Magnetic moments of YMn8Fe4 (I4/mmm)

The starting structure is Materials Project mp-982188.

Method
VASP relaxed the atoms and the lattice in PBE, with PBE PAW potentials (Mn_pv, Fe_pv, Y_sv), a 520 eV cutoff, Gaussian smearing of 0.1 eV and 6×6×6 k-points along the computed cell's own vectors. The spins are collinear and spin–orbit coupling is left out, so no moment has an orbital part. An atom's moment is the part within a sphere round it, so the atoms' moments needn't add up to the cell's. In a test, such moments on V to Ni lay typically 0.2 to 0.4 μB from measured ordered moments. In a test, a search of spin orders like the one below ended with antiparallel spins for three in four known antiferromagnets, and with parallel ones for seven in eight ferromagnets.

Computing times, on virtual CPUs of a shared Intel Xeon server
Method | k-points | Work | Runs | Total CPU time
PBE (VASP) | 6×6×6 | 1 cell of 13 atoms, relaxed | 6 | 40 h
A total includes any relaxation, mostly from another method's geometry, and further runs for band edges, spin states, other properties or references, whose cells and meshes can differ.

The PBE formation energy is against the pure elements, each relaxed by the same method, and has no fitted corrections. In a test on known compounds, such values lay typically 0.05 eV per atom from measured enthalpies, and over 0.18 in one case of ten. It doesn't show whether the crystal is stable against other compounds.

Results
Net spin moment of the 13-atom cell: PBE gives 3.91 μB
Formation energy: PBE gives 0.010 eV/atom
Volume: PBE gives 12.53 Å³ per atom

In PBE the state given has antiparallel spins that don't cancel, and no gap or one of under 0.1 eV. Its spins started with sizes of 4 μB on Mn and 3 μB on Fe. The crystal was first relaxed from a start with parallel spins, and two other patterns of signs were then tried at that geometry. The first state is the one given. The nearest other had antiparallel spins that cancel, and lay 15 meV per atom of Fe or Mn above it. An order that wasn't tried may lie lower. The relaxation kept the symmetry of the atoms and their starting spins. Any distortions of under 0.02 Å were then averaged out.

Structure
The crystal is tetragonal, I4/mmm (No. 139), with a = 8.336 Å, c = 4.687 Å. These and the sites are of the conventional cell, and the computed one has 13 atoms.

Element | Site | Position | Spin moment in PBE (μB)
Mn | 8i | 0, 0.3607, 0 | −2.01
Mn | 8j | 0, 0.2293, 1/2 | 1.84
Fe | 8f | 1/4, 1/4, 1/4 | 1.24
Y | 2a | 0, 0, 0 | −0.18